Computed properties of HfTa4C3N (Cm)

This crystal was modelled from HfZr4N4 (I4/m) by replacing Zr by Ta, then replacing 75% of the N by C in an ordered pattern.

The geometry is from r2SCAN (VASP, 520 eV cutoff) under symmetry constraints. Values from the machine-learned potential PET-OMAD-S follow a separate relaxation.

Computing times, on virtual CPUs of a shared Intel Xeon server
Method | k-points | One run
r2SCAN (VASP) | 8×8×8 | 2.7 min on 8 CPUs
PET-OMAD-S | n/a | under 1 s on 1 CPU
One run is the wall time to compute the 9-atom cell from scratch, at fixed geometry with those k-points, plus any analysis of its bands, orbitals and charges, which differs between methods.

The formation energy's elemental references include diamond-cubic C. The density of states is a broadened average over interpolated bands, and can be 20% or more from the value at the Fermi level itself.

Property | Method and value
Formation energy (eV/atom) | r2SCAN gives −0.876, PET-OMAD-S gives −0.868
Volume per atom (Å³) | r2SCAN gives 12.31, PET-OMAD-S gives 12.06
Bulk modulus (GPa) | PET-OMAD-S gives 250
Density of states within 0.4 eV of E_F (states/eV per atom) | r2SCAN gives 0.39

It has no band gap in r2SCAN, and the states at the Fermi level are mainly Ta d.

At 0 K, PET-OMAD-S finds no imaginary vibration in a supercell of 72 atoms. Its r2SCAN energy of mixing from HfTa4N4 and HfTa4C4 in the I4/m structure is +6 meV/atom.

data_HfTa4C3N
_symmetry_space_group_name_H-M 'Cm'
_symmetry_Int_Tables_number 8
_cell_length_a 9.969
_cell_length_b 4.453
_cell_length_c 7.046
_cell_angle_alpha 90
_cell_angle_beta 134.9
_cell_angle_gamma 90
loop_
_atom_site_label
_atom_site_fract_x
_atom_site_fract_y
_atom_site_fract_z
N1 0.0988 0 0.4035
C1 0.8994 0 0.5972
C2 0.3055 0 0.2033
C3 0.6961 0 0.7946
Ta1 0.1895 0 0.801
Ta2 0.8044 0 0.198
Ta3 0.6098 0 0.4182
Ta4 0.3957 0 0.5811
Hf1 0.0008 0 0.0031